Relaxed structures: Hf3Mo2Pd

One point defect at a time was put into Hf3Mo2Pd: Mo-on-Pd antisite; Hf vacancy (14-fold site). The perfect cell has 24 atoms. Its lattice was held, and the atoms relaxed.

Hf3Mo2Pd (Cmmm), relaxed in PBEsol:
{"group": "Cmmm", "cell": {"a": 4.675, "b": 13.726, "c": 3.288}, "sites": [["Hf", "2a", 0, 0, 0], ["Hf", "4i", 0, 0.3305, 0], ["Mo", "4j", 0, 0.1649, 0.5], ["Pd", "2c", 0, 0.5, 0.5]]}

Hf3Mo2Pd (Cmmm), relaxed in r2SCAN+D3(BJ)-ATM:
{"group": "Cmmm", "cell": {"a": 4.733, "b": 13.771, "c": 3.292}, "sites": [["Hf", "2a", 0, 0, 0], ["Hf", "4i", 0, 0.3299, 0], ["Mo", "4j", 0, 0.1651, 0.5], ["Pd", "2c", 0, 0.5, 0.5]]}

A neutral Mo-on-Pd antisite in Hf3Mo2Pd (Cmmm), 24-atom cell, relaxed in r2SCAN:
{"group": "C2/m", "cell": {"a": 8.133, "b": 13.807, "c": 8.133, "beta": 108.57}, "sites": [["Hf", "4i", 0.1235, 0, 0.3737], ["Hf", "4i", 0.1279, 0.5, 0.8764], ["Hf", "8j", 0.1227, 0.169, 0.8756], ["Hf", "8j", 0.1255, 0.3308, 0.3753], ["Mo", "2a", 0, 0, 0], ["Mo", "4g", 0, 0.3335, 0], ["Mo", "4h", 0, 0.1683, 0.5], ["Mo", "8j", 0.2488, 0.1654, 0.2488], ["Pd", "2d", 0, 0.5, 0.5], ["Pd", "4i", 0.2487, 0, 0.7518]]}

A neutral Mo-on-Pd antisite in Hf3Mo2Pd (Cmmm), 24-atom cell, relaxed in PBEsol:
{"group": "C2/m", "cell": {"a": 8.068, "b": 13.726, "c": 8.068, "beta": 109.19}, "sites": [["Hf", "4i", 0.1237, 0, 0.3738], ["Hf", "4i", 0.1278, 0.5, 0.8763], ["Hf", "8j", 0.1228, 0.1685, 0.8755], ["Hf", "8j", 0.1256, 0.3313, 0.3753], ["Mo", "2a", 0, 0, 0], ["Mo", "4g", 0, 0.3339, 0], ["Mo", "4h", 0, 0.1678, 0.5], ["Mo", "8j", 0.2494, 0.1655, 0.2492], ["Pd", "2d", 0, 0.5, 0.5], ["Pd", "4i", 0.2487, 0, 0.752]]}

A neutral Mo-on-Pd antisite in Hf3Mo2Pd (Cmmm), 24-atom cell, relaxed in r2SCAN+D3(BJ)-ATM:
{"group": "C2/m", "cell": {"a": 8.109, "b": 13.771, "c": 8.109, "beta": 108.58}, "sites": [["Hf", "4i", 0.1235, 0, 0.3739], ["Hf", "4i", 0.1278, 0.5, 0.8764], ["Hf", "8j", 0.1228, 0.1689, 0.8756], ["Hf", "8j", 0.1255, 0.3309, 0.3753], ["Mo", "2a", 0, 0, 0], ["Mo", "4g", 0, 0.3336, 0], ["Mo", "4h", 0, 0.1682, 0.5], ["Mo", "8j", 0.2488, 0.1654, 0.2488], ["Pd", "2d", 0, 0.5, 0.5], ["Pd", "4i", 0.2488, 0, 0.7517]]}

A neutral Hf vacancy (14-fold site) in Hf3Mo2Pd (Cmmm), 24-atom cell, relaxed in r2SCAN:
23
Lattice="2.3738 -6.9034 3.3017 2.3738 6.9034 3.3017 -4.7475 0 6.6035" pbc="T T T"
Hf 0 -0.088 3.302
Hf 2.24 2.267 3.285
Mo 2.361 -4.625 4.87
Mo 2.461 4.545 4.924
Mo -0.087 -2.359 4.981
Pd -2.366 0.014 4.965
Pd 2.365 -0.008 5.011
Mo 0.013 2.279 5.035
Hf 0.134 -4.637 6.621
Hf 2.374 -2.366 6.603
Hf -4.675 -0.016 6.566
Hf -0.073 -0.016 6.641
Hf -2.374 2.39 6.603
Hf 2.374 2.354 6.603
Hf 0 4.588 6.607
Mo -2.401 -4.403 7.957
Mo -0.057 -2.324 8.243
Pd -2.382 0.014 8.242
Pd 2.383 -0.008 8.196
Mo -2.317 4.579 8.266
Mo 0.027 2.5 8.551
Hf -2.374 -2.315 9.901
Hf 0 -0.026 9.905

A neutral Hf vacancy (14-fold site) in Hf3Mo2Pd (Cmmm), 24-atom cell, relaxed in PBEsol:
23
Lattice="2.3373 -6.863 3.2882 2.3373 6.863 3.2882 -4.6745 0 6.5763" pbc="T T T"
Hf 2.336 -2.299 3.293
Hf 0 -0.071 3.288
Hf 2.236 2.267 3.268
Mo 2.327 -4.599 4.867
Pd -2.332 0.001 4.947
Mo 2.415 4.526 4.913
Mo -0.078 -2.337 4.952
Pd 2.331 -0.003 4.988
Mo 0.01 2.264 4.997
Hf -4.602 -0.017 6.547
Hf 0.101 -4.596 6.597
Hf 2.337 -2.338 6.576
Hf -0.072 -0.017 6.606
Hf 2.337 2.326 6.576
Hf -2.337 2.357 6.576
Hf 0.001 4.564 6.571
Mo -2.367 -4.402 7.997
Mo -0.054 -2.303 8.213
Pd -2.343 0.001 8.206
Pd 2.343 -0.003 8.165
Mo -2.284 4.56 8.228
Mo 0.029 2.461 8.444
Hf 0 -0.018 9.864

A neutral Hf vacancy (14-fold site) in Hf3Mo2Pd (Cmmm), 24-atom cell, relaxed in r2SCAN+D3(BJ)-ATM:
23
Lattice="2.3666 -6.8855 3.2923 2.3666 6.8855 3.2923 -4.7333 0 6.5845" pbc="T T T"
Hf 0 -0.085 3.292
Hf 2.233 2.262 3.275
Mo 2.353 -4.612 4.854
Mo 2.449 4.538 4.91
Mo -0.083 -2.347 4.967
Pd -2.359 0.011 4.953
Pd 2.358 -0.007 4.996
Mo 0.013 2.273 5.022
Hf -4.66 -0.016 6.547
Hf 0.134 -4.623 6.602
Hf 2.367 -2.355 6.585
Hf -0.074 -0.016 6.622
Hf 2.367 2.347 6.585
Hf -2.367 2.382 6.585
Hf 0.001 4.576 6.595
Mo -2.393 -4.403 7.937
Mo -0.055 -2.315 8.219
Pd -2.374 0.011 8.216
Pd 2.375 -0.007 8.173
Mo -2.312 4.571 8.243
Mo 0.027 2.483 8.524
Hf -2.367 -2.31 9.867
Hf 0 -0.027 9.877
